Relaxed structures: YTiO3

Films of YTiO3 with (001) faces were cut to different thicknesses. Each has the bulk's composition, and bare surfaces. The in-plane lattice was held at the bulk's, and all atoms relaxed.

YTiO3 (Pnma), relaxed in LDA (Quantum ESPRESSO):
{"group": "Pnma", "cell": {"a": 5.595, "b": 7.507, "c": 5.204}, "sites": [["O", "4c", 0.0369, 0.75, 0.6094], ["O", "8d", 0.1983, 0.5559, 0.1891], ["Ti", "4b", 0, 0, 0.5], ["Y", "4c", 0.0749, 0.25, 0.9799]]}

The (001) surface of YTiO3 (Pnma), 5.2 Å film, relaxed in LDA (Quantum ESPRESSO):
20
Lattice="5.5941 0 0 0 7.5077 0 0 0 17.5766" pbc="T T F"
O 1.023 3.972 6.714
O 1.023 7.289 6.714
O 2.663 1.877 7.2
Ti 2.663 0.002 7.513
Ti 2.663 3.752 7.513
Y 5.368 5.631 7.492
Y 0.415 1.877 7.603
O 3.113 5.631 7.893
O 4.52 0.35 8.379
O 4.52 3.404 8.379
O 1.723 0.35 9.197
O 1.723 3.404 9.197
O 0.316 5.631 9.684
Y 3.212 1.877 9.974
Ti 5.46 0.002 10.064
Ti 5.46 3.752 10.064
Y 2.571 5.631 10.085
O 5.46 1.877 10.376
O 3.82 3.972 10.862
O 3.82 7.289 10.862

The (001) surface of YTiO3 (Pnma), 7.8 Å film, relaxed in LDA (Quantum ESPRESSO):
30
Lattice="5.5941 0 0 0 7.5077 0 0 0 20.1806" pbc="T T F"
O 0.933 3.982 6.709
O 0.933 7.28 6.709
O 2.498 1.877 7.198
Y 0.156 1.877 7.268
Y 5.228 5.631 7.441
Ti 2.561 0.007 7.524
Ti 2.561 3.747 7.524
O 2.999 5.631 7.935
O 4.467 0.436 8.444
O 4.467 3.318 8.444
O 1.745 0.3 9.236
O 1.745 3.454 9.236
O 0.194 5.631 9.534
Y 3.228 1.877 9.942
Ti 0 0 10.09
Ti 0 3.754 10.09
Y 2.366 5.631 10.239
O 5.4 1.877 10.646
O 3.849 4.054 10.944
O 3.849 7.208 10.944
O 1.127 4.19 11.737
O 1.127 7.072 11.737
O 2.595 1.877 12.245
Y 0.366 1.877 12.74
Ti 3.033 3.761 12.656
Ti 3.033 7.501 12.656
Y 5.438 5.631 12.913
O 3.097 5.631 12.983
O 4.661 0.228 13.472
O 4.661 3.526 13.472

The (001) surface of YTiO3 (Pnma), 10.4 Å film, relaxed in LDA (Quantum ESPRESSO):
40
Lattice="5.5941 0 0 0 7.5077 0 0 0 22.7847" pbc="T T F"
O 0.967 3.973 6.719
O 0.967 7.289 6.719
Y 0.171 1.877 7.236
O 2.534 1.877 7.217
Y 5.281 5.631 7.432
Ti 2.611 0.01 7.507
Ti 2.611 3.743 7.507
O 3.058 5.631 7.896
O 4.511 0.447 8.489
O 4.511 3.307 8.489
O 1.822 0.27 9.254
O 1.822 3.484 9.254
O 0.246 5.631 9.55
Y 3.275 1.877 9.917
Ti 0.05 0.013 10.08
Ti 0.05 3.741 10.08
Y 2.456 5.631 10.161
O 5.462 1.877 10.694
O 3.972 4.192 11.07
O 3.972 7.07 11.07
O 1.175 4.192 11.715
O 1.175 7.07 11.715
O 2.665 1.877 12.091
Y 5.253 5.631 12.624
Ti 2.848 0.013 12.705
Ti 2.848 3.741 12.705
Y 0.478 1.877 12.868
O 3.043 5.631 13.235
O 4.619 0.27 13.531
O 4.619 3.484 13.531
O 1.714 0.447 14.296
O 1.714 3.307 14.296
O 0.261 5.631 14.888
Ti 5.408 0.01 15.278
Ti 5.408 3.743 15.278
Y 2.484 5.631 15.352
Y 2.968 1.877 15.549
O 5.331 1.877 15.567
O 3.764 3.973 16.066
O 3.764 7.289 16.066
